Orthorhombic SnGeCSi5 from first principles

SnGeCSi5 was built from SnGe2Si5 (P-42m; itself made from Si by substitution) by replacing 50% of the Ge by C in an ordered pattern.

We optimised the atoms and lattice with plane-wave r2SCAN in VASP, keeping the symmetry. For comparison we relaxed it with PBEsol (VASP).

Computing times, on virtual CPUs of a shared Intel Xeon server
Method | k-points | One run
r2SCAN (VASP) | 7×7×7 | not given
PBEsol (VASP) | 7×7×7 | not given
rSCAN (GPAW) | 7×7×7 | 3.4 min on 8 CPUs
r2SCAN-L (VASP) | 7×7×7 | not given
HSE06 (VASP) | 8×8×8 | not given
HSEsol (VASP) | 4×4×4 | not given
One run is the wall time to compute the 8-atom cell from scratch, at fixed geometry with those k-points, plus any analysis of its bands, orbitals and charges, which differs between methods. HSE06 (VASP) takes its exact exchange from every second k-point along each axis.

The formation energy's elemental references include diamond-cubic C. The hardness isn't simulated, but is estimated as 0.151 times the shear modulus, by Teter's empirical rule. In tests on known covalent crystals, that was typically within 20% of the measured hardness, and at times 50% off. It leaves out the hardening of real samples by alloying, dopants and other defects.

The crystal is orthorhombic (P222). Its primitive cell in JSON:
{"lattice_angstrom": [[5.382, 0.0, 0.0], [0.0, 5.2679, 0.0], [0.0, 0.0, 5.3545]], "species": ["Si", "Si", "Si", "Si", "Si", "C", "Ge", "Sn"], "fractional": [[0.2895, 0.7681, 0.2158], [0.5, 0.5, 0.5], [0.2895, 0.2319, 0.7842], [0.7105, 0.7681, 0.7842], [0.7105, 0.2319, 0.2158], [0.5, 0.0, 0.0], [0.0, 0.5, 0.0], [0.0, 0.0, 0.5]]}

Property | r2SCAN | PBEsol
Formation energy (eV/atom) | 0.318 | 0.296
Volume per atom (Å³) | 18.98 | 18.81
Bulk modulus (GPa) | 95 | 94
Vickers hardness estimate (GPa) | 9.4 | 7.1

It has no band gap in r2SCAN. It has none in HSE06 either. The tight-binding model GFN1-xTB has no result, as it failed a test of convergence.

At 0 K, PBEsol finds no imaginary vibration at the zone centre. In r2SCAN it is unstable against its elements.